Relaxed structures: Pt7Ni

In Pt7Ni, the spins of the Ni atoms were started parallel, alternating in sign from one plane of Ni to the next, or absent. The atoms, the lattice and the sizes of the moments relaxed in each state.

Pt7Ni (Fm-3m), spins ferromagnetic, relaxed in PBEsol (our DFT code):
{"group": "Fm-3m", "cell": {"a": 7.753}, "sites": [["Ni", "4a", 0, 0, 0], ["Pt", "4b", 0, 0, 0.5], ["Pt", "24d", 0, 0.25, 0.25]]}

Pt7Ni (Fm-3m), spins ferromagnetic, relaxed in AM05 (VASP):
{"group": "Fm-3m", "cell": {"a": 7.731}, "sites": [["Ni", "4a", 0, 0, 0], ["Pt", "4b", 0, 0, 0.5], ["Pt", "24d", 0, 0.25, 0.25]]}

Pt7Ni (started in Fm-3m), spins alternating (001) planes, relaxed in PBEsol (our DFT code):
{"group": "I4/mmm", "cell": {"a": 5.475, "c": 7.77}, "sites": [["Ni", "2a", 0, 0, 0], ["Pt", "2b", 0, 0, 0.5], ["Pt", "4c", 0, 0.5, 0], ["Pt", "8f", 0.25, 0.25, 0.25]]}

Pt7Ni (started in Fm-3m), spins alternating (111) planes, relaxed in PBEsol (our DFT code):
{"group": "R-3m", "cell": {"a": 5.476, "c": 13.447}, "sites": [["Ni", "3a", 0, 0, 0], ["Pt", "3b", 0, 0, 0.5], ["Pt", "9d", 0, 0.5, 0.5], ["Pt", "9e", 0, 0.5, 0]]}

Pt7Ni (Fm-3m), no spin, relaxed in PBEsol (our DFT code):
{"group": "Fm-3m", "cell": {"a": 7.748}, "sites": [["Ni", "4a", 0, 0, 0], ["Pt", "4b", 0, 0, 0.5], ["Pt", "24d", 0, 0.25, 0.25]]}

Pt7Ni (Fm-3m), no spin, relaxed in AM05 (VASP):
{"group": "Fm-3m", "cell": {"a": 7.726}, "sites": [["Ni", "4a", 0, 0, 0], ["Pt", "4b", 0, 0, 0.5], ["Pt", "24d", 0, 0.25, 0.25]]}
